GeGa4Te7 (P-3m1)

This crystal was modelled from GeBi4Te7 (P-3m1) by replacing Bi by Ga.

How was it computed?
The geometry is from rev-vdW-DF2 (VASP, 500 eV cutoff) under symmetry constraints. Single-point runs followed with SCAN (GPAW).

Computing times, on virtual CPUs of a shared server
Method | k-points | One run
rev-vdW-DF2 (VASP) | 8×8×1 | not given
SCAN (GPAW) | 8×8×1 | 3.7 min on 2 CPUs
One run is the wall time to compute the 12-atom cell from scratch, at fixed geometry with those k-points, plus any analysis of its bands, orbitals and charges, which differs between methods.

A machine-learned potential finds that this structure, once disturbed, distorts and gains at least 7 meV per atom. The density of states is a broadened average over interpolated bands, and can be 20% or more from the value at the Fermi level itself.

What does the calculation predict?
Method | Formation energy (eV/atom) | Volume per atom (Å³) | Density of states within 0.4 eV of E_F (states/eV per atom)
rev-vdW-DF2 | −0.160 | 26.75 | 0.45
SCAN | n/a | n/a | 0.41

It has no band gap in rev-vdW-DF2, and the states at the Fermi level are mainly Te p.

What is known of its stability?
At 0 K, local-orbital LDA in the program CP2K finds it unstable, with imaginary vibration at the zone centre (down to 46i cm⁻¹).

Where are the atoms?
The crystal is trigonal (P-3m1). Its primitive cell in extended XYZ format, in Å:
12
Lattice="-2.0635 3.574 0 -2.0635 -3.574 0 0 0 21.7613" pbc="T T T"
Ge 0 0 0
Te -2.063 1.191 20.036
Te 0 0 10.881
Te 0 0 16.76
Te 0 0 5.002
Te -2.063 -1.191 1.726
Te -2.063 -1.191 7.645
Te -2.063 1.191 14.117
Ga -2.063 -1.191 18.161
Ga -2.063 1.191 9.066
Ga -2.063 -1.191 12.695
Ga -2.063 1.191 3.6